Relaxed structures: Cr2Fe5

Films of Cr2Fe5 were cut with (001) or (101) faces. Each has the bulk's composition, and bare surfaces. Indices refer to the conventional cell of the ordered crystal (I4/mmm). On the cubic axes of the simpler crystal in which Cr and Fe aren't told apart, (001) is of the type {100} and (101) is of the type {710}. The in-plane lattice was held at the bulk's, and all atoms relaxed.

The (001) surface of Cr2Fe5 (I4/mmm), 9.6 Å film, spin-polarized, relaxed in r2SCAN:
7
Lattice="2.8498 0 0 0 2.8498 0 0 0 21.2793" pbc="T T F"
Cr 0 0 6.352
Fe 1.425 1.425 7.782
Fe 0 0 9.209
Fe 1.425 1.425 10.64
Fe 0 0 12.071
Fe 1.425 1.425 13.497
Cr 0 0 14.927

The (001) surface of Cr2Fe5 (I4/mmm), 9.6 Å film, spin-polarized, relaxed in PBEsol:
7
Lattice="2.8164 0 0 0 2.8164 0 0 0 21.2793" pbc="T T F"
Cr 0 0 6.525
Fe 1.408 1.408 7.839
Fe 0 0 9.258
Fe 1.408 1.408 10.64
Fe 0 0 12.021
Fe 1.408 1.408 13.441
Cr 0 0 14.754

The (101) surface of Cr2Fe5 (I4/mmm), 8.4 Å film, spin-polarized, relaxed in r2SCAN (doubtful):
21
Lattice="2.8498 0 0 -1.4249 10.0357 0 0 0 20.9602" pbc="T T F"
Fe 1.425 1.334 6.492
Cr 1.425 4.165 6.633
Fe 1.425 7.008 7.203
Fe 1.425 9.668 7.567
Fe 0 2.431 8.087
Cr 0 5.248 8.362
Fe 0 8.046 8.811
Fe 1.425 0.776 9.26
Cr 1.425 3.62 9.774
Fe 1.425 6.427 10.059
Fe 1.425 9.198 10.48
Fe 0 1.934 10.901
Cr 0 4.741 11.186
Fe 0 7.585 11.701
Fe 1.425 0.315 12.149
Cr 1.425 3.113 12.599
Fe 1.425 5.93 12.873
Fe 1.425 8.728 13.394
Fe 0 1.352 13.757
Cr 0 4.195 14.327
Fe 0 7.027 14.468

The (101) surface of Cr2Fe5 (I4/mmm), 8.4 Å film, spin-polarized, relaxed in PBEsol (doubtful):
21
Lattice="2.8164 0 0 -1.4082 9.7493 0 0 0 20.9602" pbc="T T F"
Fe 1.408 1.283 6.607
Cr 1.408 3.957 7.082
Fe 1.408 6.673 7.305
Fe 1.408 9.361 7.663
Fe 0 2.377 8.121
Cr 0 5.093 8.39
Fe 0 7.793 8.869
Fe 1.408 0.747 9.287
Cr 1.408 3.465 9.781
Fe 1.408 6.221 10.087
Fe 1.408 8.936 10.48
Fe 0 1.901 10.874
Cr 0 4.657 11.179
Fe 0 7.375 11.673
Fe 1.408 0.329 12.091
Cr 1.408 3.029 12.57
Fe 1.408 5.745 12.839
Fe 1.408 8.51 13.298
Fe 0 1.449 13.655
Cr 0 4.165 13.878
Fe 0 6.839 14.353
